Relaxed structures: Pd8SbP2

Films of Pd8SbP2 with (100) faces were cut to different thicknesses. Each has the bulk's composition, and bare surfaces. Indices refer to the conventional cell of the ordered crystal (C2/m). The in-plane lattice was held at the bulk's, and all atoms relaxed.

The (100) surface of Pd8SbP2 (C2/m), 3.5 Å film, relaxed in r2SCAN:
11
Lattice="4.3879 0 0 0 10.8197 0 0 0 15.7786" pbc="T T F"
Pd 3.164 3.992 6.596
Pd 3.164 6.827 6.596
Pd 4.242 0 7.189
P 3.15 1.93 7.889
Pd 0.956 2.647 7.889
Sb 0.956 5.41 7.889
Pd 0.956 8.173 7.889
P 3.15 8.889 7.889
Pd 2.058 0 8.59
Pd 3.136 3.992 9.183
Pd 3.136 6.827 9.183

The (100) surface of Pd8SbP2 (C2/m), 3.5 Å film, relaxed in PBEsol:
11
Lattice="4.3559 0 0 0 10.7382 0 0 0 15.7786" pbc="T T F"
Pd 3.141 3.97 6.604
Pd 3.141 6.768 6.604
Pd 4.217 0 7.194
P 3.127 1.917 7.889
Pd 0.949 2.63 7.889
Sb 0.949 5.369 7.889
Pd 0.949 8.108 7.889
P 3.127 8.822 7.889
Pd 2.037 0 8.585
Pd 3.113 3.97 9.175
Pd 3.113 6.768 9.175

The (100) surface of Pd8SbP2 (C2/m), 7.1 Å film, relaxed in r2SCAN:
22
Lattice="4.3879 0 0 0 10.8197 0 0 0 19.3103" pbc="T T F"
Pd 3.175 3.972 6.614
Pd 3.175 6.848 6.614
Sb 0.987 5.41 6.717
Pd 4.16 0 7.296
P 3.127 1.968 7.932
Pd 0.991 2.841 7.923
Pd 0.991 7.978 7.923
P 3.127 8.851 7.932
Pd 1.949 0 8.854
Pd 3.154 3.993 9.354
Pd 3.154 6.827 9.354
Pd 4.102 1.417 9.956
Pd 4.102 9.403 9.956
Pd 0.919 5.41 10.456
Pd 1.876 2.569 11.388
P 4.129 3.441 11.378
P 4.129 7.378 11.378
Pd 1.876 8.251 11.388
Pd 3.096 5.41 12.014
Sb 1.881 0 12.593
Pd 4.08 1.438 12.696
Pd 4.08 9.382 12.696

The (100) surface of Pd8SbP2 (C2/m), 7.1 Å film, relaxed in PBEsol (doubtful: this method may have relaxed the cell to another structure than the given one):
22
Lattice="4.3559 0 0 0 10.7382 0 0 0 19.3103" pbc="T T F"
Pd 3.161 3.942 6.641
Pd 3.161 6.797 6.641
Sb 0.985 5.369 7.254
Pd 4.185 0 7.387
P 3.118 1.927 7.933
P 3.118 8.811 7.933
Pd 0.993 2.732 7.963
Pd 0.993 8.006 7.963
Pd 1.97 0 9.047
Pd 3.116 3.943 9.312
Pd 3.116 6.795 9.312
Pd 4.087 1.426 9.999
Pd 4.087 9.312 9.999
Pd 0.877 5.369 10.264
Pd 1.854 2.637 11.347
Pd 1.854 8.101 11.347
P 4.084 3.442 11.377
P 4.084 7.297 11.377
Pd 3.018 5.369 11.923
Sb 1.861 0 12.057
Pd 4.042 1.428 12.67
Pd 4.042 9.311 12.67

The (100) surface of Pd8SbP2 (C2/m), 10.6 Å film, relaxed in r2SCAN:
33
Lattice="4.3879 0 0 0 10.8197 0 0 0 22.8419" pbc="T T F"
Pd 3.245 3.979 6.619
Pd 3.245 6.841 6.619
Sb 1.058 5.41 6.74
Pd 4.217 0 7.243
P 3.214 1.976 7.885
Pd 1.053 2.789 7.883
Pd 1.053 8.03 7.883
P 3.214 8.844 7.885
Pd 2.011 0 8.767
Pd 3.155 4.01 9.342
Pd 3.155 6.81 9.342
Pd 4.149 1.447 10.021
Pd 4.149 9.372 10.021
Pd 0.897 5.41 10.512
Sb 1.912 0 11.421
Pd 1.912 2.664 11.421
P 4.106 3.566 11.421
P 4.106 7.254 11.421
Pd 1.912 8.156 11.421
Pd 2.927 5.41 12.33
Pd 4.062 1.447 12.82
Pd 4.062 9.372 12.82
Pd 0.668 4.01 13.499
Pd 0.668 6.81 13.499
Pd 1.812 0 14.075
P 0.61 1.976 14.957
Pd 2.77 2.789 14.959
Pd 2.77 8.03 14.959
P 0.61 8.844 14.957
Pd 3.995 0 15.599
Sb 2.765 5.41 16.102
Pd 0.579 3.979 16.223
Pd 0.579 6.841 16.223

The (100) surface of Pd8SbP2 (C2/m), 10.6 Å film, relaxed in PBEsol (doubtful: this method may have relaxed the cell to another structure than the given one):
33
Lattice="4.3559 0 0 0 10.7382 0 0 0 22.8419" pbc="T T F"
Pd 3.235 3.959 6.695
Pd 3.235 6.779 6.695
Pd 4.221 0 7.245
Sb 1.062 5.369 7.399
P 3.205 1.931 7.883
P 3.205 8.807 7.883
Pd 1.059 2.697 7.964
Pd 1.059 8.042 7.964
Pd 2.014 0 8.777
Pd 3.134 3.966 9.365
Pd 3.134 6.772 9.365
Pd 4.116 1.422 10.04
Pd 4.116 9.316 10.04
Pd 0.912 5.369 10.44
Sb 1.898 0 11.421
Pd 1.898 2.634 11.421
P 4.076 3.533 11.421
P 4.076 7.205 11.421
Pd 1.898 8.104 11.421
Pd 2.883 5.369 12.402
Pd 4.036 1.422 12.801
Pd 4.036 9.316 12.801
Pd 0.662 3.966 13.477
Pd 0.662 6.772 13.477
Pd 1.781 0 14.065
Pd 2.736 2.697 14.878
Pd 2.736 8.042 14.878
P 0.591 1.931 14.959
P 0.591 8.807 14.959
Sb 2.733 5.369 15.443
Pd 3.931 0 15.597
Pd 0.56 3.959 16.147
Pd 0.56 6.779 16.147
